Relaxed structures: ZnSe

In ZnSe, a fraction x of the Se atoms was replaced by O. Every composition used one cell of 8 atoms with 4 of these sites, and the atoms and the lattice relaxed.

Zn4Se3O (P-43m), relaxed in PBE (Quantum ESPRESSO):
{"group": "P-43m", "cell": {"a": 5.448}, "sites": [["O", "1a", 0, 0, 0], ["Se", "3c", 0, 0.5, 0.5], ["Zn", "4e", 0.2213, 0.2213, 0.7787]]}

Zn2SeO (P-4m2), relaxed in PBE (Quantum ESPRESSO):
{"group": "P-4m2", "cell": {"a": 3.699, "c": 5.026}, "sites": [["O", "1c", 0.5, 0.5, 0.5], ["Se", "1a", 0, 0, 0], ["Zn", "2g", 0, 0.5, 0.31]]}

Zn2SeO (P-4m2), relaxed in LDA (CP2K):
{"group": "P-4m2", "cell": {"a": 3.621, "c": 4.88}, "sites": [["O", "1c", 0.5, 0.5, 0.5], ["Se", "1a", 0, 0, 0], ["Zn", "2g", 0, 0.5, 0.3123]]}

Zn4SeO3 (P-43m), relaxed in PBE (Quantum ESPRESSO):
{"group": "P-43m", "cell": {"a": 4.891}, "sites": [["O", "3d", 0, 0, 0.5], ["Se", "1b", 0.5, 0.5, 0.5], ["Zn", "4e", 0.2227, 0.2227, 0.2227]]}
